Relaxed structures: NaSi2N3

The amount of Cd in NaSi2N3 was varied, by putting it in place of one Na atom in cells of 36 and 24 atoms. In each cell the atoms and the lattice relaxed.

NaSi2N3 (Cmc21), relaxed in r2SCAN (VASP):
{"group": "Cmc2_1", "cell": {"a": 9.454, "b": 5.485, "c": 4.872}, "sites": [["N", "4a", 0, 0.2269, 0.9695], ["N", "8b", 0.2191, 0.1253, 0.3596], ["Na", "4a", 0, 0.3353, 0.4841], ["Si", "8b", 0.1707, 0.154, 0.012]]}

Cd substituting for Na in NaSi2N3 (Cmc21), 16.7% Cd, spin-polarized, relaxed in r2SCAN (VASP):
36
Lattice="4.7386 2.7566 4.8947 -4.7386 2.7566 4.8947 0 -5.515 4.8957" pbc="T T T"
N 0 1.086 2.238
Na 0 -1.844 2.345
Si -1.634 0.826 2.493
Si 1.634 0.826 2.493
N -2.088 0.701 4.187
N 2.088 0.701 4.187
N 0 -1.187 4.702
Na 0 -3.626 4.813
Si -1.627 -0.831 4.934
Si 1.627 -0.831 4.934
Na 0 1.828 4.858
Si -3.121 1.917 4.948
Si 3.121 1.917 4.948
N -2.139 -0.659 6.617
N 2.139 -0.659 6.617
N -2.621 2.07 6.634
N 2.621 2.07 6.634
N 0 1.235 7.206
Na 0 3.657 7.284
Cd 0 -1.956 7.371
Si -3.12 -1.906 7.407
Si 3.12 -1.906 7.407
Si -1.619 0.844 7.394
Si 1.619 0.844 7.394
N -2.667 -2.051 9.111
N 2.667 -2.051 9.111
N -2.087 0.688 9.091
N 2.087 0.688 9.091
N 0 4.265 9.646
Na 0 1.844 9.729
N 0 -1.214 9.756
Si -1.634 -0.835 9.869
Si 1.634 -0.835 9.869
N -2.095 -0.683 11.558
N 2.095 -0.683 11.558
N 0 1.234 12.105

Cd substituting for Na in NaSi2N3 (Cmc21), 16.7% Cd, spin-polarized, relaxed in PBEsol (VASP):
36
Lattice="4.7571 2.7614 4.9011 -4.7571 2.7614 4.9011 0 -5.5287 4.9044" pbc="T T T"
N 0 1.133 2.247
Na 0 -1.859 2.354
Si -1.639 0.832 2.501
Si 1.639 0.832 2.501
N -2.096 0.701 4.198
N 2.096 0.701 4.198
N 0 -1.197 4.7
Na 0 -3.635 4.825
Si -1.632 -0.838 4.942
Si 1.632 -0.838 4.942
Na 0 1.832 4.869
Si -3.135 1.92 4.958
Si 3.135 1.92 4.958
N -2.15 -0.662 6.628
N 2.15 -0.662 6.628
N -2.638 2.074 6.649
N 2.638 2.074 6.649
N 0 1.243 7.208
Na 0 3.664 7.301
Cd 0 -1.954 7.377
Si -3.133 -1.916 7.417
Si 3.133 -1.916 7.417
Si -1.623 0.843 7.405
Si 1.623 0.843 7.405
N -2.679 -2.06 9.125
N 2.679 -2.06 9.125
N -2.092 0.685 9.106
N 2.092 0.685 9.106
N 0 -1.242 9.743
Na 0 1.853 9.747
N 0 4.27 9.656
Si -1.639 -0.844 9.878
Si 1.639 -0.844 9.878
N -2.096 -0.691 11.573
N 2.096 -0.691 11.573
N 0 1.233 12.115

Cd substituting for Na in NaSi2N3 (Cmc21), 25% Cd, spin-polarized, relaxed in r2SCAN (VASP):
24
Lattice="0 -5.5153 0.0045 -4.7468 2.7616 -4.9114 4.7468 2.7616 -4.9114" pbc="T T T"
N 0 1.111 -7.542
Si -1.642 0.83 -7.317
Si 1.642 0.83 -7.317
Cd 0 3.594 -7.348
N -2.657 -2.04 -5.608
N 2.657 -2.04 -5.608
N -2.088 0.694 -5.616
N 2.088 0.694 -5.616
N 0 -1.209 -4.934
Na 0 1.841 -4.927
Si -3.116 1.935 -4.877
Si 3.116 1.935 -4.877
Si -1.635 -0.831 -4.832
Si 1.635 -0.831 -4.832
N -2.563 -3.408 -3.202
N 2.563 -3.408 -3.202
N -2.112 -0.675 -3.143
N 2.112 -0.675 -3.143
N 0 1.22 -2.581
Na 0 -1.866 -2.537
Si -1.619 0.85 -2.399
Si 1.619 0.85 -2.399
N 0 -1.191 -0.194
Na 0 -3.641 -0.077

Cd substituting for Na in NaSi2N3 (Cmc21), 25% Cd, spin-polarized, relaxed in PBEsol (VASP):
24
Lattice="0 -5.5238 0.0055 -4.7654 2.7668 -4.9204 4.7654 2.7668 -4.9204" pbc="T T T"
N 0 1.151 -7.556
Cd 0 3.613 -7.359
Si -1.645 0.837 -7.328
Si 1.645 0.837 -7.328
N -2.67 -2.046 -5.616
N 2.67 -2.046 -5.616
N -2.095 0.694 -5.624
N 2.095 0.694 -5.624
N 0 -1.225 -4.955
Na 0 1.844 -4.939
Si -3.13 1.934 -4.883
Si 3.13 1.934 -4.883
Si -1.641 -0.836 -4.843
Si 1.641 -0.836 -4.843
N -2.577 -3.412 -3.204
N 2.577 -3.412 -3.204
N -2.119 -0.677 -3.149
N 2.119 -0.677 -3.149
N 0 1.225 -2.593
Na 0 -1.867 -2.535
Si -1.626 0.851 -2.404
Si 1.626 0.851 -2.404
N 0 -1.201 -0.197
Na 0 -3.648 -0.069
